Relaxed structures: WMo

Biaxial strain was applied to WMo in the (100) plane. Positive strain is tensile. The atoms and the rest of the lattice relaxed, so that the only stress is the imposed one.

WMo (Pmmm), relaxed in PBEsol (VASP):
{"group": "Pmmm", "cell": {"a": 3.142, "b": 4.447, "c": 8.897}, "sites": [["Mo", "1a", 0, 0, 0], ["Mo", "1h", 0.5, 0.5, 0.5], ["Mo", "2s", 0.5, 0, 0.2501], ["W", "1c", 0, 0, 0.5], ["W", "1f", 0.5, 0.5, 0], ["W", "2r", 0, 0.5, 0.2501]]}

WMo (Pmmm), -1.5% biaxial strain in the (100) plane, relaxed in PBEsol (VASP):
{"group": "Pmmm", "cell": {"a": 3.177, "b": 4.38, "c": 8.764}, "sites": [["Mo", "1a", 0, 0, 0], ["Mo", "1h", 0.5, 0.5, 0.5], ["Mo", "2s", 0.5, 0, 0.25], ["W", "1c", 0, 0, 0.5], ["W", "1f", 0.5, 0.5, 0], ["W", "2r", 0, 0.5, 0.2503]]}

WMo (Pmmm), -3% biaxial strain in the (100) plane, relaxed in PBEsol (VASP):
{"group": "Pmmm", "cell": {"a": 3.218, "b": 4.313, "c": 8.63}, "sites": [["Mo", "1a", 0, 0, 0], ["Mo", "1h", 0.5, 0.5, 0.5], ["Mo", "2s", 0.5, 0, 0.2498], ["W", "1c", 0, 0, 0.5], ["W", "1f", 0.5, 0.5, 0], ["W", "2r", 0, 0.5, 0.2504]]}

WMo (Pmmm), -4.5% biaxial strain in the (100) plane, relaxed in PBEsol (VASP):
{"group": "Pmmm", "cell": {"a": 3.27, "b": 4.246, "c": 8.497}, "sites": [["Mo", "1a", 0, 0, 0], ["Mo", "1h", 0.5, 0.5, 0.5], ["Mo", "2s", 0.5, 0, 0.2496], ["W", "1c", 0, 0, 0.5], ["W", "1f", 0.5, 0.5, 0], ["W", "2r", 0, 0.5, 0.2505]]}

WMo (Pmmm), -4.5% biaxial strain in the (100) plane, other dimensions held, relaxed in PBEsol (VASP):
{"group": "Pmmm", "cell": {"a": 3.142, "b": 4.246, "c": 8.497}, "sites": [["Mo", "1a", 0, 0, 0], ["Mo", "1h", 0.5, 0.5, 0.5], ["Mo", "2s", 0.5, 0, 0.2496], ["W", "1c", 0, 0, 0.5], ["W", "1f", 0.5, 0.5, 0], ["W", "2r", 0, 0.5, 0.2506]]}
